Relaxed structures: Y4CNS2

Biaxial strain was applied to Y4CNS2 in the (001) plane. Positive strain is tensile. Indices refer to the conventional cell of the ordered crystal (P2/m). On the hexagonal axes of the simpler crystal in which C and N aren't told apart, (001) is of the type {0001}. The atoms and the rest of the lattice relaxed, so that the only stress is the imposed one.

Y4CNS2 (P2/m), relaxed in PBEsol:
{"group": "P2/m", "cell": {"a": 6.285, "b": 3.633, "c": 6.555, "beta": 108.68}, "sites": [["C", "1a", 0, 0, 0], ["N", "1e", 0.5, 0.5, 0], ["S", "1f", 0, 0.5, 0.5], ["S", "1g", 0.5, 0, 0.5], ["Y", "2m", 0.2623, 0, 0.7884], ["Y", "2n", 0.2379, 0.5, 0.2141]]}

Y4CNS2 (P2/m), relaxed in HSE06:
{"group": "P2/m", "cell": {"a": 6.33, "b": 3.662, "c": 6.607, "beta": 108.67}, "sites": [["C", "1a", 0, 0, 0], ["N", "1e", 0.5, 0.5, 0], ["S", "1f", 0, 0.5, 0.5], ["S", "1g", 0.5, 0, 0.5], ["Y", "2m", 0.2621, 0, 0.7896], ["Y", "2n", 0.2369, 0.5, 0.2127]]}

Y4CNS2 (P2/m), relaxed in HSE03:
{"group": "P2/m", "cell": {"a": 6.332, "b": 3.663, "c": 6.61, "beta": 108.67}, "sites": [["C", "1a", 0, 0, 0], ["N", "1e", 0.5, 0.5, 0], ["S", "1f", 0, 0.5, 0.5], ["S", "1g", 0.5, 0, 0.5], ["Y", "2m", 0.2621, 0, 0.7896], ["Y", "2n", 0.237, 0.5, 0.2127]]}

Y4CNS2 (P2/m), -0.8% biaxial strain in the (001) plane, relaxed in r2SCAN:
{"group": "P2/m", "cell": {"a": 6.303, "b": 3.643, "c": 6.653, "beta": 108.44}, "sites": [["C", "1a", 0, 0, 0], ["N", "1e", 0.5, 0.5, 0], ["S", "1f", 0, 0.5, 0.5], ["S", "1g", 0.5, 0, 0.5], ["Y", "2m", 0.2624, 0, 0.7897], ["Y", "2n", 0.2372, 0.5, 0.2126]]}

Y4CNS2 (P2/m), -0.8% biaxial strain in the (001) plane, relaxed in PBEsol:
{"group": "P2/m", "cell": {"a": 6.234, "b": 3.604, "c": 6.582, "beta": 108.45}, "sites": [["C", "1a", 0, 0, 0], ["N", "1e", 0.5, 0.5, 0], ["S", "1f", 0, 0.5, 0.5], ["S", "1g", 0.5, 0, 0.5], ["Y", "2m", 0.2626, 0, 0.7887], ["Y", "2n", 0.238, 0.5, 0.2138]]}

Y4CNS2 (P2/m), -0.8% biaxial strain in the (001) plane, relaxed in HSE06:
{"group": "P2/m", "cell": {"a": 6.279, "b": 3.633, "c": 6.631, "beta": 108.45}, "sites": [["C", "1a", 0, 0, 0], ["N", "1e", 0.5, 0.5, 0], ["S", "1f", 0, 0.5, 0.5], ["S", "1g", 0.5, 0, 0.5], ["Y", "2m", 0.2623, 0, 0.7898], ["Y", "2n", 0.237, 0.5, 0.2125]]}

Y4CNS2 (P2/m), -0.8% biaxial strain in the (001) plane, relaxed in HSE03:
{"group": "P2/m", "cell": {"a": 6.282, "b": 3.634, "c": 6.633, "beta": 108.45}, "sites": [["C", "1a", 0, 0, 0], ["N", "1e", 0.5, 0.5, 0], ["S", "1f", 0, 0.5, 0.5], ["S", "1g", 0.5, 0, 0.5], ["Y", "2m", 0.2624, 0, 0.7898], ["Y", "2n", 0.2371, 0.5, 0.2125]]}

Y4CNS2 (P2/m), +0.8% biaxial strain in the (001) plane, relaxed in r2SCAN:
{"group": "P2/m", "cell": {"a": 6.404, "b": 3.702, "c": 6.605, "beta": 108.89}, "sites": [["C", "1a", 0, 0, 0], ["N", "1e", 0.5, 0.5, 0], ["S", "1f", 0, 0.5, 0.5], ["S", "1g", 0.5, 0, 0.5], ["Y", "2m", 0.2618, 0, 0.7893], ["Y", "2n", 0.237, 0.5, 0.2131]]}

Y4CNS2 (P2/m), +0.8% biaxial strain in the (001) plane, relaxed in PBEsol:
{"group": "P2/m", "cell": {"a": 6.335, "b": 3.662, "c": 6.529, "beta": 108.91}, "sites": [["C", "1a", 0, 0, 0], ["N", "1e", 0.5, 0.5, 0], ["S", "1f", 0, 0.5, 0.5], ["S", "1g", 0.5, 0, 0.5], ["Y", "2m", 0.262, 0, 0.7882], ["Y", "2n", 0.2379, 0.5, 0.2143]]}

Y4CNS2 (P2/m), +0.8% biaxial strain in the (001) plane, relaxed in HSE06:
{"group": "P2/m", "cell": {"a": 6.381, "b": 3.691, "c": 6.584, "beta": 108.9}, "sites": [["C", "1a", 0, 0, 0], ["N", "1e", 0.5, 0.5, 0], ["S", "1f", 0, 0.5, 0.5], ["S", "1g", 0.5, 0, 0.5], ["Y", "2m", 0.2618, 0, 0.7894], ["Y", "2n", 0.2369, 0.5, 0.2129]]}

Y4CNS2 (P2/m), +0.8% biaxial strain in the (001) plane, relaxed in HSE03:
{"group": "P2/m", "cell": {"a": 6.383, "b": 3.692, "c": 6.587, "beta": 108.9}, "sites": [["C", "1a", 0, 0, 0], ["N", "1e", 0.5, 0.5, 0], ["S", "1f", 0, 0.5, 0.5], ["S", "1g", 0.5, 0, 0.5], ["Y", "2m", 0.2618, 0, 0.7894], ["Y", "2n", 0.2369, 0.5, 0.2129]]}

Y4CNS2 (P2/m), +1.6% biaxial strain in the (001) plane, relaxed in r2SCAN:
{"group": "P2/m", "cell": {"a": 6.455, "b": 3.731, "c": 6.582, "beta": 109.12}, "sites": [["C", "1a", 0, 0, 0], ["N", "1e", 0.5, 0.5, 0], ["S", "1f", 0, 0.5, 0.5], ["S", "1g", 0.5, 0, 0.5], ["Y", "2m", 0.2616, 0, 0.7891], ["Y", "2n", 0.2369, 0.5, 0.2133]]}

Y4CNS2 (P2/m), +1.6% biaxial strain in the (001) plane, relaxed in PBEsol:
{"group": "P2/m", "cell": {"a": 6.385, "b": 3.691, "c": 6.504, "beta": 109.14}, "sites": [["C", "1a", 0, 0, 0], ["N", "1e", 0.5, 0.5, 0], ["S", "1f", 0, 0.5, 0.5], ["S", "1g", 0.5, 0, 0.5], ["Y", "2m", 0.2618, 0, 0.7879], ["Y", "2n", 0.2378, 0.5, 0.2146]]}

Y4CNS2 (P2/m), +1.6% biaxial strain in the (001) plane, relaxed in HSE06:
{"group": "P2/m", "cell": {"a": 6.431, "b": 3.72, "c": 6.562, "beta": 109.12}, "sites": [["C", "1a", 0, 0, 0], ["N", "1e", 0.5, 0.5, 0], ["S", "1f", 0, 0.5, 0.5], ["S", "1g", 0.5, 0, 0.5], ["Y", "2m", 0.2615, 0, 0.7892], ["Y", "2n", 0.2368, 0.5, 0.2132]]}

Y4CNS2 (P2/m), +1.6% biaxial strain in the (001) plane, relaxed in HSE03:
{"group": "P2/m", "cell": {"a": 6.434, "b": 3.722, "c": 6.564, "beta": 109.13}, "sites": [["C", "1a", 0, 0, 0], ["N", "1e", 0.5, 0.5, 0], ["S", "1f", 0, 0.5, 0.5], ["S", "1g", 0.5, 0, 0.5], ["Y", "2m", 0.2615, 0, 0.7892], ["Y", "2n", 0.2368, 0.5, 0.2132]]}

Y4CNS2 (P2/m), +1.6% biaxial strain in the (001) plane, other dimensions held, relaxed in r2SCAN:
{"group": "P2/m", "cell": {"a": 6.455, "b": 3.731, "c": 6.64, "beta": 108.94}, "sites": [["C", "1a", 0, 0, 0], ["N", "1e", 0.5, 0.5, 0], ["S", "1f", 0, 0.5, 0.5], ["S", "1g", 0.5, 0, 0.5], ["Y", "2m", 0.2617, 0, 0.7897], ["Y", "2n", 0.2367, 0.5, 0.2127]]}

Y4CNS2 (P2/m), +1.6% biaxial strain in the (001) plane, other dimensions held, relaxed in PBEsol:
{"group": "P2/m", "cell": {"a": 6.385, "b": 3.691, "c": 6.566, "beta": 108.96}, "sites": [["C", "1a", 0, 0, 0], ["N", "1e", 0.5, 0.5, 0], ["S", "1f", 0, 0.5, 0.5], ["S", "1g", 0.5, 0, 0.5], ["Y", "2m", 0.2619, 0, 0.7886], ["Y", "2n", 0.2375, 0.5, 0.2139]]}

Y4CNS2 (P2/m), +1.6% biaxial strain in the (001) plane, other dimensions held, relaxed in HSE06:
{"group": "P2/m", "cell": {"a": 6.431, "b": 3.72, "c": 6.618, "beta": 108.95}, "sites": [["C", "1a", 0, 0, 0], ["N", "1e", 0.5, 0.5, 0], ["S", "1f", 0, 0.5, 0.5], ["S", "1g", 0.5, 0, 0.5], ["Y", "2m", 0.2617, 0, 0.7898], ["Y", "2n", 0.2365, 0.5, 0.2125]]}

Y4CNS2 (P2/m), +1.6% biaxial strain in the (001) plane, other dimensions held, relaxed in HSE03:
{"group": "P2/m", "cell": {"a": 6.434, "b": 3.722, "c": 6.621, "beta": 108.95}, "sites": [["C", "1a", 0, 0, 0], ["N", "1e", 0.5, 0.5, 0], ["S", "1f", 0, 0.5, 0.5], ["S", "1g", 0.5, 0, 0.5], ["Y", "2m", 0.2617, 0, 0.7898], ["Y", "2n", 0.2366, 0.5, 0.2126]]}
